Relaxed structures: Zr3Cu4Ge2

In Zr3Cu4Ge2, every Ge atom was replaced by Si or Ga. Each began in the structure of Zr3Cu4Ge2, and the atoms and the lattice relaxed within its symmetry.

Zr3Cu4Ge2 (P-62m), relaxed in r2SCAN (our DFT code):
{"group": "P-62m", "cell": {"a": 6.405, "c": 4.006}, "sites": [["Cu", "1a", 0, 0, 0], ["Cu", "3g", 0, 0.2385, 0.5], ["Ge", "2d", "1/3", "2/3", 0.5], ["Zr", "3f", 0, 0.5915, 0]]}

Zr3Cu4Ge2 (P-62m), relaxed in optB88-vdW (VASP):
{"group": "P-62m", "cell": {"a": 6.466, "c": 4.017}, "sites": [["Cu", "1a", 0, 0, 0], ["Cu", "3g", 0, 0.2386, 0.5], ["Ge", "2d", "1/3", "2/3", 0.5], ["Zr", "3f", 0, 0.5915, 0]]}

Zr3Cu4Ge2 (P-62m), relaxed in MS-B86bl (VASP):
{"group": "P-62m", "cell": {"a": 6.397, "c": 4.0}, "sites": [["Cu", "1a", 0, 0, 0], ["Cu", "3g", 0, 0.2382, 0.5], ["Ge", "2d", "1/3", "2/3", 0.5], ["Zr", "3f", 0, 0.5908, 0]]}

Zr3Cu4Ge2 (P-62m), relaxed in r2SCAN+D3(BJ) (our DFT code):
{"group": "P-62m", "cell": {"a": 6.365, "c": 3.985}, "sites": [["Cu", "1a", 0, 0, 0], ["Cu", "3g", 0, 0.2385, 0.5], ["Ge", "2d", "1/3", "2/3", 0.5], ["Zr", "3f", 0, 0.5914, 0]]}

Zr3Cu4Ge2 (P-62m), relaxed in HISS (our DFT code):
{"group": "P-62m", "cell": {"a": 6.421, "c": 3.996}, "sites": [["Cu", "1a", 0, 0, 0], ["Cu", "3g", 0, 0.2413, 0.5], ["Ge", "2d", "1/3", "2/3", 0.5], ["Zr", "3f", 0, 0.5893, 0]]}

Zr3Cu4Ge2 (P-62m), relaxed in HSE06 (our DFT code):
{"group": "P-62m", "cell": {"a": 6.432, "c": 4.007}, "sites": [["Cu", "1a", 0, 0, 0], ["Cu", "3g", 0, 0.2405, 0.5], ["Ge", "2d", "1/3", "2/3", 0.5], ["Zr", "3f", 0, 0.5894, 0]]}

Zr3Cu4Ge2 (P-62m), relaxed in LDA (CP2K):
{"group": "P-62m", "cell": {"a": 6.313, "c": 3.939}, "sites": [["Cu", "1a", 0, 0, 0], ["Cu", "3g", 0, 0.2396, 0.5], ["Ge", "2d", "1/3", "2/3", 0.5], ["Zr", "3f", 0, 0.5918, 0]]}

Zr3Cu4Si2 (P-62m), relaxed in r2SCAN (our DFT code):
{"group": "P-62m", "cell": {"a": 6.331, "c": 3.989}, "sites": [["Cu", "1a", 0, 0, 0], ["Cu", "3g", 0, 0.246, 0.5], ["Si", "2d", "1/3", "2/3", 0.5], ["Zr", "3f", 0, 0.5894, 0]]}

Zr3Cu4Si2 (P-62m), relaxed in optB88-vdW (VASP):
{"group": "P-62m", "cell": {"a": 6.386, "c": 3.99}, "sites": [["Cu", "1a", 0, 0, 0], ["Cu", "3g", 0, 0.2469, 0.5], ["Si", "2d", "1/3", "2/3", 0.5], ["Zr", "3f", 0, 0.5891, 0]]}

Zr3Cu4Si2 (P-62m), relaxed in r2SCAN+D3(BJ) (our DFT code):
{"group": "P-62m", "cell": {"a": 6.29, "c": 3.968}, "sites": [["Cu", "1a", 0, 0, 0], ["Cu", "3g", 0, 0.2456, 0.5], ["Si", "2d", "1/3", "2/3", 0.5], ["Zr", "3f", 0, 0.5893, 0]]}

Zr3Cu4Si2 (P-62m), relaxed in HISS (our DFT code):
{"group": "P-62m", "cell": {"a": 6.346, "c": 3.985}, "sites": [["Cu", "1a", 0, 0, 0], ["Cu", "3g", 0, 0.2475, 0.5], ["Si", "2d", "1/3", "2/3", 0.5], ["Zr", "3f", 0, 0.5876, 0]]}

Zr3Cu4Si2 (P-62m), relaxed in HSE06 (our DFT code):
{"group": "P-62m", "cell": {"a": 6.36, "c": 3.989}, "sites": [["Cu", "1a", 0, 0, 0], ["Cu", "3g", 0, 0.2471, 0.5], ["Si", "2d", "1/3", "2/3", 0.5], ["Zr", "3f", 0, 0.5876, 0]]}

Zr3Cu4Ga2 (P-62m), relaxed in r2SCAN (our DFT code):
{"group": "P-62m", "cell": {"a": 6.474, "c": 3.958}, "sites": [["Cu", "1a", 0, 0, 0], ["Cu", "3g", 0, 0.2365, 0.5], ["Ga", "2d", "1/3", "2/3", 0.5], ["Zr", "3f", 0, 0.5971, 0]]}

Zr3Cu4Ga2 (P-62m), relaxed in optB88-vdW (VASP):
{"group": "P-62m", "cell": {"a": 6.553, "c": 3.924}, "sites": [["Cu", "1a", 0, 0, 0], ["Cu", "3g", 0, 0.241, 0.5], ["Ga", "2d", "1/3", "2/3", 0.5], ["Zr", "3f", 0, 0.5964, 0]]}

Zr3Cu4Ga2 (P-62m), relaxed in MS-B86bl (VASP):
{"group": "P-62m", "cell": {"a": 6.465, "c": 3.962}, "sites": [["Cu", "1a", 0, 0, 0], ["Cu", "3g", 0, 0.2354, 0.5], ["Ga", "2d", "1/3", "2/3", 0.5], ["Zr", "3f", 0, 0.5967, 0]]}

Zr3Cu4Ga2 (P-62m), relaxed in r2SCAN+D3(BJ) (our DFT code):
{"group": "P-62m", "cell": {"a": 6.427, "c": 3.943}, "sites": [["Cu", "1a", 0, 0, 0], ["Cu", "3g", 0, 0.2363, 0.5], ["Ga", "2d", "1/3", "2/3", 0.5], ["Zr", "3f", 0, 0.5967, 0]]}

Zr3Cu4Ga2 (P-62m), relaxed in HISS (our DFT code):
{"group": "P-62m", "cell": {"a": 6.568, "c": 3.885}, "sites": [["Cu", "1a", 0, 0, 0], ["Cu", "3g", 0, 0.2437, 0.5], ["Ga", "2d", "1/3", "2/3", 0.5], ["Zr", "3f", 0, 0.5938, 0]]}

Zr3Cu4Ga2 (P-62m), relaxed in HSE06 (our DFT code):
{"group": "P-62m", "cell": {"a": 6.572, "c": 3.901}, "sites": [["Cu", "1a", 0, 0, 0], ["Cu", "3g", 0, 0.2426, 0.5], ["Ga", "2d", "1/3", "2/3", 0.5], ["Zr", "3f", 0, 0.5948, 0]]}

Zr3Cu4Ga2 (P-62m), relaxed in LDA (CP2K):
{"group": "P-62m", "cell": {"a": 6.38, "c": 3.893}, "sites": [["Cu", "1a", 0, 0, 0], ["Cu", "3g", 0, 0.2381, 0.5], ["Ga", "2d", "1/3", "2/3", 0.5], ["Zr", "3f", 0, 0.5971, 0]]}

Zr3Cu4Si2 (P-62m), held on the lattice of Zr3Cu4Ge2, relaxed in r2SCAN (our DFT code):
{"group": "P-62m", "cell": {"a": 6.405, "c": 4.006}, "sites": [["Cu", "1a", 0, 0, 0], ["Cu", "3g", 0, 0.247, 0.5], ["Si", "2d", "1/3", "2/3", 0.5], ["Zr", "3f", 0, 0.59, 0]]}

Zr3Cu4Si2 (P-62m), held on the lattice of Zr3Cu4Ge2, relaxed in optB88-vdW (VASP):
{"group": "P-62m", "cell": {"a": 6.466, "c": 4.017}, "sites": [["Cu", "1a", 0, 0, 0], ["Cu", "3g", 0, 0.2479, 0.5], ["Si", "2d", "1/3", "2/3", 0.5], ["Zr", "3f", 0, 0.5896, 0]]}

Zr3Cu4Si2 (P-62m), held on the lattice of Zr3Cu4Ge2, relaxed in r2SCAN+D3(BJ) (our DFT code):
{"group": "P-62m", "cell": {"a": 6.364, "c": 3.985}, "sites": [["Cu", "1a", 0, 0, 0], ["Cu", "3g", 0, 0.2466, 0.5], ["Si", "2d", "1/3", "2/3", 0.5], ["Zr", "3f", 0, 0.5899, 0]]}

Zr3Cu4Si2 (P-62m), held on the lattice of Zr3Cu4Ge2, relaxed in HISS (our DFT code):
{"group": "P-62m", "cell": {"a": 6.421, "c": 3.996}, "sites": [["Cu", "1a", 0, 0, 0], ["Cu", "3g", 0, 0.2488, 0.5], ["Si", "2d", "1/3", "2/3", 0.5], ["Zr", "3f", 0, 0.5878, 0]]}

Zr3Cu4Si2 (P-62m), held on the lattice of Zr3Cu4Ge2, relaxed in HSE06 (our DFT code):
{"group": "P-62m", "cell": {"a": 6.432, "c": 4.007}, "sites": [["Cu", "1a", 0, 0, 0], ["Cu", "3g", 0, 0.2482, 0.5], ["Si", "2d", "1/3", "2/3", 0.5], ["Zr", "3f", 0, 0.5878, 0]]}
